Computed properties of MgTiO3 (Pm-3m)

This crystal was built from CaTiO3 (Pm-3m) by replacing Ca by Mg.

We optimised the atoms and lattice with plane-wave PBE in VASP, keeping the symmetry. We then ran G0W0@PBE (ABINIT) and TASK (GPAW) on the result. For comparison we relaxed it with the machine-learned potential MACE-MPA-0.

Computing times, on virtual CPUs of a shared server
Method | k-points | One run
PBE (VASP) | 7×7×7 | not given
TASK (GPAW) | 7×7×7 | 1.8 min on 2 CPUs
HSE06 (VASP) | 4×4×4 | not given
G0W0@PBE (ABINIT) | 3×3×3 | not given
MACE-MPA-0 | n/a | under 1 s on 1 CPU
One run is the wall time to compute the 5-atom cell from scratch, at fixed geometry with those k-points, plus any analysis of its bands, orbitals and charges, which differs between methods.

A machine-learned potential finds that this structure, once disturbed, distorts and gains at least 351 meV per atom. The G0W0@PBE k-mesh misses a band edge, which was reached by a step of 0.33 eV along the PBE bands.

{"space_group": "Pm-3m (No. 221)", "abc_angstrom": [3.836, 3.836, 3.836], "angles": [90, 90, 90], "sites": [["O", "3d", 0, 0, 0.5], ["Mg", "1b", 0.5, 0.5, 0.5], ["Ti", "1a", 0, 0, 0]]}

Ti has 6 O at 1.92 Å.

At 0 K, PBE finds it unstable, with imaginary vibration at the zone centre (down to 250i cm⁻¹).

Property | Method and value
Band gap (eV) | PBE gives 1.58, G0W0@PBE gives 2.26, TASK gives 2.88
Formation energy (eV/atom) | PBE gives −2.524, MACE-MPA-0 gives −2.648
Volume per atom (Å³) | PBE gives 11.29, MACE-MPA-0 gives 11.39
Bulk modulus (GPa) | PBE gives 180, MACE-MPA-0 gives 172
Harmonic-mean electron mass (m_e) | PBE gives 0.309
Mean electronic permittivity | PBE gives 6.42
Shear modulus (GPa) | PBE gives 86, MACE-MPA-0 gives 74
Debye temperature from elasticity (K) | PBE gives 731, MACE-MPA-0 gives 680

In PBE the gap is indirect; the valence edge is mainly O p; the conduction edge is mainly Mg s and O s.

A sample of this composition has been made, with a cell that fits R-3 (Sánchez-Zambrano et al., 2022).